Relaxed structures: NbMo3C2N2

One point defect at a time was put into NbMo3C2N2: N vacancy; C-on-N antisite; Mo vacancy (next to 6 C). The perfect cell has 32 atoms. Its lattice was held, and the atoms relaxed.

NbMo3C2N2 (P-6m2), relaxed in r2SCAN+D3(BJ)-ATM:
{"group": "P-6m2", "cell": {"a": 2.902, "c": 11.355}, "sites": [["C", "2h", "1/3", "2/3", 0.1229], ["Mo", "1a", 0, 0, 0], ["Mo", "2g", 0, 0, 0.2475], ["N", "2i", "2/3", "1/3", 0.3749], ["Nb", "1b", 0, 0, 0.5]]}

A neutral N vacancy in NbMo3C2N2 (P-6m2), 32-atom cell, relaxed in r2SCAN:
{"group": "P3m1", "cell": {"a": 5.817, "c": 11.373}, "sites": [["C", "1b", "1/3", "2/3", 0.1211], ["C", "1b", "1/3", "2/3", 0.8762], ["C", "3d", 0.3319, 0.166, 0.1249], ["C", "3d", 0.3342, 0.1671, 0.8778], ["Mo", "1c", "2/3", "1/3", 0.2475], ["Mo", "1c", "2/3", "1/3", 0.7531], ["Mo", "1c", "2/3", "1/3", 0.9998], ["Mo", "3d", 0.1625, 0.325, 0.7526], ["Mo", "3d", 0.1659, 0.3317, 0.9995], ["Mo", "3d", 0.1778, 0.3557, 0.2452], ["N", "1a", 0, 0, 0.6224], ["N", "3d", 0.001, 0.5005, 0.625], ["N", "3d", 0.5005, 0.0009, 0.3752], ["Nb", "1c", "2/3", "1/3", 0.5003], ["Nb", "3d", 0.1677, 0.3354, 0.5013]]}

A neutral N vacancy in NbMo3C2N2 (P-6m2), 32-atom cell, relaxed in PBEsol:
{"group": "P3m1", "cell": {"a": 5.775, "c": 11.326}, "sites": [["C", "1c", "2/3", "1/3", 0.1223], ["C", "1c", "2/3", "1/3", 0.8768], ["C", "3d", 0.1665, 0.3329, 0.8774], ["C", "3d", 0.1675, 0.3351, 0.1245], ["Mo", "1a", 0, 0, 0.2481], ["Mo", "1a", 0, 0, 0.7529], ["Mo", "1a", 0, 0, 0], ["Mo", "3d", 0.0016, 0.5008, 0.9995], ["Mo", "3d", 0.0027, 0.5014, 0.7522], ["Mo", "3d", 0.5087, 0.0174, 0.2458], ["N", "1b", "1/3", "2/3", 0.6231], ["N", "3d", 0.3324, 0.1662, 0.3751], ["N", "3d", 0.3342, 0.1671, 0.6249], ["Nb", "1a", 0, 0, 0.5003], ["Nb", "3d", 0.5008, 0.0016, 0.5012]]}

A neutral N vacancy in NbMo3C2N2 (P-6m2), 32-atom cell, relaxed in r2SCAN+D3(BJ)-ATM:
{"group": "P3m1", "cell": {"a": 5.804, "c": 11.355}, "sites": [["C", "1b", "1/3", "2/3", 0.1213], ["C", "1b", "1/3", "2/3", 0.8763], ["C", "3d", 0.3318, 0.1659, 0.1249], ["C", "3d", 0.3341, 0.1671, 0.8777], ["Mo", "1c", "2/3", "1/3", 0.2475], ["Mo", "1c", "2/3", "1/3", 0.7531], ["Mo", "1c", "2/3", "1/3", 0.9998], ["Mo", "3d", 0.1629, 0.3258, 0.7526], ["Mo", "3d", 0.1659, 0.3318, 0.9995], ["Mo", "3d", 0.1774, 0.3548, 0.2453], ["N", "1a", 0, 0, 0.6226], ["N", "3d", 0.001, 0.5005, 0.625], ["N", "3d", 0.5005, 0.001, 0.3752], ["Nb", "1c", "2/3", "1/3", 0.5003], ["Nb", "3d", 0.1676, 0.3351, 0.5012]]}

A neutral C-on-N antisite in NbMo3C2N2 (P-6m2), 32-atom cell, relaxed in r2SCAN:
{"group": "P3m1", "cell": {"a": 5.817, "c": 11.373}, "sites": [["C", "1b", "1/3", "2/3", 0.3714], ["C", "1c", "2/3", "1/3", 0.1213], ["C", "1c", "2/3", "1/3", 0.8771], ["C", "3d", 0.1665, 0.333, 0.8771], ["C", "3d", 0.1666, 0.3333, 0.123], ["Mo", "1a", 0, 0, 0.0001], ["Mo", "1a", 0, 0, 0.2475], ["Mo", "1a", 0, 0, 0.7528], ["Mo", "3d", 0.0016, 0.5008, 0.7526], ["Mo", "3d", 0.0039, 0.502, 0.248], ["Mo", "3d", 0.5002, 0.0005, 0.9999], ["N", "1b", "1/3", "2/3", 0.6259], ["N", "3d", 0.3323, 0.1662, 0.6263], ["N", "3d", 0.3341, 0.1671, 0.3744], ["Nb", "1a", 0, 0, 0.5], ["Nb", "3d", 0.5004, 0.0008, 0.5]]}

A neutral C-on-N antisite in NbMo3C2N2 (P-6m2), 32-atom cell, relaxed in PBEsol:
{"group": "P3m1", "cell": {"a": 5.775, "c": 11.326}, "sites": [["C", "1b", "1/3", "2/3", 0.3715], ["C", "1c", "2/3", "1/3", 0.1212], ["C", "1c", "2/3", "1/3", 0.8771], ["C", "3d", 0.1666, 0.3331, 0.8771], ["C", "3d", 0.1667, 0.3334, 0.1229], ["Mo", "1a", 0, 0, 0.0001], ["Mo", "1a", 0, 0, 0.2479], ["Mo", "1a", 0, 0, 0.7525], ["Mo", "3d", 0.0006, 0.5003, 0.7523], ["Mo", "3d", 0.0015, 0.5008, 0.2483], ["Mo", "3d", 0.5001, 0.0001, 0.9999], ["N", "1b", "1/3", "2/3", 0.6257], ["N", "3d", 0.3323, 0.1661, 0.6262], ["N", "3d", 0.334, 0.167, 0.3745], ["Nb", "1a", 0, 0, 0.5], ["Nb", "3d", 0.5004, 0.0007, 0.5002]]}

A neutral C-on-N antisite in NbMo3C2N2 (P-6m2), 32-atom cell, relaxed in r2SCAN+D3(BJ)-ATM:
{"group": "P3m1", "cell": {"a": 5.804, "c": 11.355}, "sites": [["C", "1a", 0, 0, 0.3714], ["C", "1b", "1/3", "2/3", 0.1213], ["C", "1b", "1/3", "2/3", 0.877], ["C", "3d", 0.3334, 0.1667, 0.1229], ["C", "3d", 0.3337, 0.1668, 0.8771], ["Mo", "1c", "2/3", "1/3", 0.0001], ["Mo", "1c", "2/3", "1/3", 0.2476], ["Mo", "1c", "2/3", "1/3", 0.7528], ["Mo", "3d", 0.1648, 0.3296, 0.2481], ["Mo", "3d", 0.1658, 0.3316, 0.7526], ["Mo", "3d", 0.1669, 0.3338, 0.9999], ["N", "1a", 0, 0, 0.6258], ["N", "3d", 0.0008, 0.5004, 0.3744], ["N", "3d", 0.5005, 0.001, 0.6263], ["Nb", "1c", "2/3", "1/3", 0.5], ["Nb", "3d", 0.1671, 0.3341, 0.5001]]}

A neutral Mo vacancy (next to 6 C) in NbMo3C2N2 (P-6m2), 32-atom cell, relaxed in r2SCAN:
{"group": "P-6m2", "cell": {"a": 5.817, "c": 11.373}, "sites": [["C", "2i", "2/3", "1/3", 0.1173], ["C", "6n", 0.1738, 0.3476, 0.1271], ["Mo", "2g", 0, 0, 0.224], ["Mo", "3j", 0.0104, 0.5052, 0], ["Mo", "6n", 0.5107, 0.0215, 0.2485], ["N", "2h", "1/3", "2/3", 0.3732], ["N", "6n", 0.3349, 0.1674, 0.376], ["Nb", "1b", 0, 0, 0.5], ["Nb", "3k", 0.0016, 0.5008, 0.5]]}

A neutral Mo vacancy (next to 6 C) in NbMo3C2N2 (P-6m2), 32-atom cell, relaxed in PBEsol:
{"group": "P-6m2", "cell": {"a": 5.775, "c": 11.326}, "sites": [["C", "2i", "2/3", "1/3", 0.1202], ["C", "6n", 0.1738, 0.3475, 0.1257], ["Mo", "2g", 0, 0, 0.2293], ["Mo", "3j", 0.0076, 0.5038, 0], ["Mo", "6n", 0.5028, 0.0057, 0.2484], ["N", "2h", "1/3", "2/3", 0.374], ["N", "6n", 0.3352, 0.1676, 0.3755], ["Nb", "1b", 0, 0, 0.5], ["Nb", "3k", 0.5002, 0.0003, 0.5]]}

A neutral Mo vacancy (next to 6 C) in NbMo3C2N2 (P-6m2), 32-atom cell, relaxed in r2SCAN+D3(BJ)-ATM:
{"group": "P-6m2", "cell": {"a": 5.804, "c": 11.355}, "sites": [["C", "2i", "2/3", "1/3", 0.1174], ["C", "6n", 0.1738, 0.3475, 0.127], ["Mo", "2g", 0, 0, 0.2247], ["Mo", "3j", 0.0102, 0.5051, 0], ["Mo", "6n", 0.5104, 0.0207, 0.2484], ["N", "2h", "1/3", "2/3", 0.3732], ["N", "6n", 0.3345, 0.1673, 0.3759], ["Nb", "1b", 0, 0, 0.5], ["Nb", "3k", 0.0016, 0.5008, 0.5]]}
